Relaxed structures: Na3NbO8

Biaxial strain was applied to Na3NbO8 in the (001) plane. Positive strain is tensile. Indices refer to the conventional cell of the ordered crystal (I-42m). The atoms and the rest of the lattice relaxed, so that the only stress is the imposed one.

Na3NbO8 (I-42m), -2% biaxial strain in the (001) plane, relaxed in PBE (GPAW):
{"group": "I-42m", "cell": {"a": 6.091, "c": 8.32}, "sites": [["Na", "2b", 0, 0, 0.5], ["Na", "4d", 0, 0.5, 0.25], ["Nb", "2a", 0, 0, 0], ["O", "8i", 0.163, 0.163, 0.1758], ["O", "8i", 0.2354, 0.2354, 0.0124]]}

Na3NbO8 (I-42m), -1% biaxial strain in the (001) plane, relaxed in PBE (GPAW):
{"group": "I-42m", "cell": {"a": 6.153, "c": 8.207}, "sites": [["Na", "2b", 0, 0, 0.5], ["Na", "4d", 0, 0.5, 0.25], ["Nb", "2a", 0, 0, 0], ["O", "8i", 0.1611, 0.1611, 0.1785], ["O", "8i", 0.2337, 0.2337, 0.0132]]}

Na3NbO8 (I-42m), +1% biaxial strain in the (001) plane, relaxed in PBE (GPAW):
{"group": "I-42m", "cell": {"a": 6.277, "c": 8.024}, "sites": [["Na", "2b", 0, 0, 0.5], ["Na", "4d", 0, 0.5, 0.25], ["Nb", "2a", 0, 0, 0], ["O", "8i", 0.1577, 0.1577, 0.1831], ["O", "8i", 0.2302, 0.2302, 0.0146]]}

Na3NbO8 (I-42m), +2% biaxial strain in the (001) plane, relaxed in PBE (GPAW):
{"group": "I-42m", "cell": {"a": 6.339, "c": 7.946}, "sites": [["Na", "2b", 0, 0, 0.5], ["Na", "4d", 0, 0.5, 0.25], ["Nb", "2a", 0, 0, 0], ["O", "8i", 0.156, 0.156, 0.1851], ["O", "8i", 0.2285, 0.2285, 0.0151]]}

Na3NbO8 (I-42m), +2% biaxial strain in the (001) plane, other dimensions held, relaxed in PBE (GPAW):
{"group": "I-42m", "cell": {"a": 6.339, "c": 8.109}, "sites": [["Na", "2b", 0, 0, 0.5], ["Na", "4d", 0, 0.5, 0.25], ["Nb", "2a", 0, 0, 0], ["O", "8i", 0.1569, 0.1569, 0.1809], ["O", "8i", 0.2285, 0.2285, 0.0139]]}
